Relaxed structures: Ge2As2Te5

The amount of Pb in Ge2As2Te5 was varied, by putting it in place of one Te atom (next to 3 As) in cells of 36 and 9 atoms. In each cell the atoms and the lattice relaxed.

Ge2As2Te5 (P-3m1), relaxed in LDA (SIESTA):
{"group": "P-3m1", "cell": {"a": 4.123, "c": 16.318}, "sites": [["As", "2c", 0, 0, 0.3243], ["Ge", "2d", "1/3", "2/3", 0.8928], ["Te", "1a", 0, 0, 0], ["Te", "2d", "1/3", "2/3", 0.212], ["Te", "2d", "1/3", "2/3", 0.58]]}

Pb substituting for Te (next to 3 As) in Ge2As2Te5 (P-3m1), 5% Pb, relaxed in r2SCAN+rVV10 (VASP):
{"group": "P3m1", "cell": {"a": 8.223, "c": 16.737}, "sites": [["As", "1c", "2/3", "1/3", 0.3143], ["As", "1c", "2/3", "1/3", 0.6822], ["As", "3d", 0.1656, 0.3312, 0.6801], ["As", "3d", 0.1659, 0.3318, 0.3337], ["Ge", "1a", 0, 0, 0.1051], ["Ge", "1b", "1/3", "2/3", 0.8942], ["Ge", "3d", 0.0016, 0.5008, 0.1109], ["Ge", "3d", 0.3342, 0.1671, 0.8954], ["Pb", "1a", 0, 0, 0.4353], ["Te", "1a", 0, 0, 0.7865], ["Te", "1b", "1/3", "2/3", 0.2001], ["Te", "1b", "1/3", "2/3", 0.5862], ["Te", "1c", "2/3", "1/3", 0.9918], ["Te", "3d", 0.0024, 0.5012, 0.4122], ["Te", "3d", 0.1668, 0.3335, 0.9936], ["Te", "3d", 0.3335, 0.1667, 0.5851], ["Te", "3d", 0.3338, 0.1669, 0.2038], ["Te", "3d", 0.5004, 0.0008, 0.7867]]}

Pb substituting for Te (next to 3 As) in Ge2As2Te5 (P-3m1), 5% Pb, relaxed in rev-vdW-DF2 (VASP):
{"group": "P3m1", "cell": {"a": 8.281, "c": 16.683}, "sites": [["As", "1c", "2/3", "1/3", 0.3199], ["As", "1c", "2/3", "1/3", 0.6785], ["As", "3d", 0.1659, 0.3318, 0.6771], ["As", "3d", 0.167, 0.334, 0.3342], ["Ge", "1a", 0, 0, 0.1073], ["Ge", "1b", "1/3", "2/3", 0.8937], ["Ge", "3d", 0.0009, 0.5005, 0.1125], ["Ge", "3d", 0.3334, 0.1667, 0.8949], ["Pb", "1a", 0, 0, 0.4337], ["Te", "1a", 0, 0, 0.7838], ["Te", "1b", "1/3", "2/3", 0.2037], ["Te", "1b", "1/3", "2/3", 0.5814], ["Te", "1c", "2/3", "1/3", 0.9928], ["Te", "3d", 0.002, 0.501, 0.4168], ["Te", "3d", 0.1669, 0.3339, 0.9941], ["Te", "3d", 0.3325, 0.1662, 0.5807], ["Te", "3d", 0.3331, 0.1665, 0.2074], ["Te", "3d", 0.5002, 0.0005, 0.784]]}

Pb substituting for Te (next to 3 As) in Ge2As2Te5 (P-3m1), 5% Pb, relaxed in LDA (SIESTA):
{"group": "P3m1", "cell": {"a": 8.221, "c": 16.382}, "sites": [["As", "1c", "2/3", "1/3", 0.3221], ["As", "1c", "2/3", "1/3", 0.6761], ["As", "3d", 0.1661, 0.3322, 0.6762], ["As", "3d", 0.1663, 0.3326, 0.3339], ["Ge", "1a", 0, 0, 0.1077], ["Ge", "1b", "1/3", "2/3", 0.8925], ["Ge", "3d", 0.0015, 0.5007, 0.1122], ["Ge", "3d", 0.3332, 0.1666, 0.8948], ["Pb", "1a", 0, 0, 0.4333], ["Te", "1a", 0, 0, 0.7843], ["Te", "1b", "1/3", "2/3", 0.205], ["Te", "1b", "1/3", "2/3", 0.5787], ["Te", "1c", "2/3", "1/3", 0.9942], ["Te", "3d", 0.0021, 0.501, 0.4196], ["Te", "3d", 0.1672, 0.3344, 0.9949], ["Te", "3d", 0.3323, 0.1661, 0.5778], ["Te", "3d", 0.3326, 0.1663, 0.2084], ["Te", "3d", 0.5004, 0.0009, 0.7841]]}

Pb substituting for Te (next to 3 As) in Ge2As2Te5 (P-3m1), 20% Pb, relaxed in r2SCAN+rVV10 (VASP) (doubtful: two programs disagree under rev-vdW-DF2):
9
Lattice="2.0584 -3.5653 0 2.0584 3.5653 0 0 0 16.6889" pbc="T T T"
Ge 2.058 -1.188 1.867
Te 2.058 1.188 3.346
As 0 0 5.744
Pb 2.058 -1.188 7.124
Te 2.058 1.188 9.652
As 0 0 11.29
Te 2.058 -1.188 13.026
Ge 2.058 1.188 14.901
Te 0 0 16.493

Pb substituting for Te (next to 3 As) in Ge2As2Te5 (P-3m1), 20% Pb, relaxed in rev-vdW-DF2 (VASP) (doubtful: two programs disagree under rev-vdW-DF2):
9
Lattice="2.0734 -3.5913 0 2.0734 3.5913 0 0 0 16.6897" pbc="T T T"
Ge 2.073 -1.197 1.896
Te 2.073 1.197 3.405
As 0 0 5.681
Pb 2.073 -1.197 7.115
Te 2.073 1.197 9.623
As 0 0 11.271
Te 2.073 -1.197 13.014
Ge 2.073 1.197 14.913
Te 0 0 16.531

Pb substituting for Te (next to 3 As) in Ge2As2Te5 (P-3m1), 20% Pb, relaxed in LDA (SIESTA):
9
Lattice="2.0586 -3.5656 0 2.0586 3.5656 0 0 0 16.2564" pbc="T T T"
Ge 2.059 -1.189 1.845
Te 2.059 1.189 3.352
As 0 0 5.499
Pb 2.059 -1.189 6.941
Te 2.059 1.189 9.312
As 0 0 10.958
Te 2.059 -1.189 12.706
Ge 2.059 1.189 14.518
Te 0 0 16.152
